Computed properties of Hf8Al3GaN4 (R-3m)

Hf8Al3GaN4 was modelled from Hf2GaN (R-3m) by replacing 75% of the Ga by Al in an ordered pattern.

We optimised the atoms and lattice with plane-wave r2SCAN in VASP, keeping the symmetry. For comparison we relaxed it with the machine-learned potential PET-OMat-S.

Computing times, on virtual CPUs of a shared Intel Xeon server
Method | k-points | One run
r2SCAN (VASP) | 6×6×6 | 3.1 min on 6 CPUs
SCAN+rVV10 (VASP) | 6×6×6 | 4 min on 6 CPUs
PET-OMat-S | n/a | under 1 s on 1 CPU
One run is the wall time to compute the 16-atom cell from scratch, at fixed geometry with those k-points, plus any analysis of its bands, orbitals and charges, which differs between methods.

The density of states is a broadened average over interpolated bands, and can be 20% or more from the value at the Fermi level itself. The k-mesh alone can make changes of about 3% in the density of states, so its trend here is hardly resolved.

The crystal is trigonal, R-3m (No. 166, hexagonal axes), with a = 6.344 Å, c = 21.384 Å. Its sites are N 9d (0, 1/2, 1/2), 3b (0, 0, 1/2); Al 9e (0, 1/2, 0); Ga 3a (0, 0, 0); Hf 18h (0.1665, 0.3329, 0.1069), 6c (0, 0, 0.2257).

At 0 K, PET-OMat-S finds no imaginary vibration in a supercell of 64 atoms. Its r2SCAN energy of mixing from Hf2GaN and Hf2AlN in the R-3m structure is +4 meV/atom.

Property | r2SCAN | PET-OMat-S
Formation energy (eV/atom) | −1.166 | −1.070
Volume per atom (Å³) | 15.53 | 15.80
Bulk modulus (GPa) | n/a | 145
Density of states within 0.4 eV of E_F (states/eV per atom) | 0.32 | n/a

It has no band gap in r2SCAN, and the states at the Fermi level are mainly Hf d.